Relaxed structures: Au2S

In Au2S, one Au atom in 16 was replaced by Cd or Pb. All runs used one cell of 24 atoms, in which the atoms and the lattice relaxed.

Au2S (Pn-3m), relaxed in PBEsol (Quantum ESPRESSO):
{"group": "Pn-3m", "origin": 2, "cell": {"a": 5.242}, "sites": [["Au", "4b", 0, 0, 0], ["S", "2a", 0.25, 0.25, 0.25]]}

Cd substituting for Au in Au2S (Pn-3m), 1 in 16, relaxed in PBEsol (Quantum ESPRESSO) (doubtful):
{"group": "R-3m", "cell": {"a": 12.936, "c": 11.189}, "sites": [["Au", "9e", 0, 0.5, 0], ["Au", "18f", 0, 0.2384, 0], ["Au", "18h", 0.084, 0.1679, 0.6447], ["Cd", "3a", 0, 0, 0], ["S", "6c", 0, 0, 0.2391], ["S", "18h", 0.0095, 0.5047, 0.7933]]}

Pb substituting for Au in Au2S (Pn-3m), 1 in 16, relaxed in PBEsol (Quantum ESPRESSO) (doubtful):
{"group": "R-3m", "cell": {"a": 13.631, "c": 10.714}, "sites": [["Au", "9e", 0, 0.5, 0], ["Au", "18f", 0, 0.2394, 0], ["Au", "18h", 0.0841, 0.1682, 0.6293], ["Pb", "3a", 0, 0, 0], ["S", "6c", 0, 0, 0.2666], ["S", "18h", 0.0122, 0.5061, 0.7865]]}
